Crystal record: Ca4Ir4Ga2SiGe (I4mm)

This crystal was modelled from Ca2Ir2GaSi (P4mm) by replacing 50% of the Si by Ge in an ordered pattern.

Method
Structure relaxed by r2SCAN in our DFT code. Relaxed separately: the hybrid HSE06 (our DFT code), PBEsol (our DFT code) and the machine-learned potential MACE-MPA-0.

Computing times, on virtual CPUs of a shared Intel Xeon server
Method | k-points | One run
r2SCAN (our DFT code) | 5×5×5 | 2.5 min on 2 CPUs
PBEsol (our DFT code) | 5×5×5 | 3.9 min on 1 CPU
r2SCAN+SOC (our DFT code) | 5×5×5 | 5.7 min on 2 CPUs
HSE06 (our DFT code) | 5×5×5 | 3.3 min on 8 CPUs
HSE12 (our DFT code) | 5×5×5 | 3.8 min on 8 CPUs
MACE-MPA-0 | n/a | 1 s on 1 CPU
One run is the wall time to compute the 12-atom cell from scratch, at fixed geometry with those k-points, plus any analysis of its bands, orbitals and charges, which differs between methods.

HSE06 tends to make a metal's bands too wide and its moments too large, so a GGA is often nearer to measurement. The density of states is a broadened average over interpolated bands, and can be 20% or more from the value at the Fermi level itself.

Structure
The crystal is tetragonal, I4mm (No. 107), with a = 5.970 Å, c = 13.801 Å. Its sites are Ge 2a (0, 0, 0.4366); Si 2a (0, 0, 0.9232); Ca 4b (0, 1/2, 0.4972), 2a (0, 0, 0.1780), 2a (0, 0, 0.6787); Ga 4b (0, 1/2, 0.2385); Ir 8c (0.251, 0.251, 0.3408).

Properties
Property | r2SCAN | HSE06 | PBEsol | MACE-MPA-0
Formation energy (eV/atom) | −0.755 | −0.761 | −0.677 | −0.670
Volume per atom (Å³) | 20.50 | 20.61 | 20.08 | 20.83
Bulk modulus (GPa) | 76 | n/a | 76 | 66
Density of states within 0.4 eV of E_F (states/eV per atom) | 0.40 | 0.34 | 0.44 | n/a
Shear modulus (GPa) | 51 | n/a | 49 | 37
Debye temperature from elasticity (K) | 305 | n/a | 299 | 262

It has no band gap in r2SCAN. It has none in HSE06 or HSE12 either. GAM in the program VASP disagrees on the formation energy, giving −0.436 eV/atom.

Stability
At 0 K, PBEsol finds no imaginary vibration at the zone centre.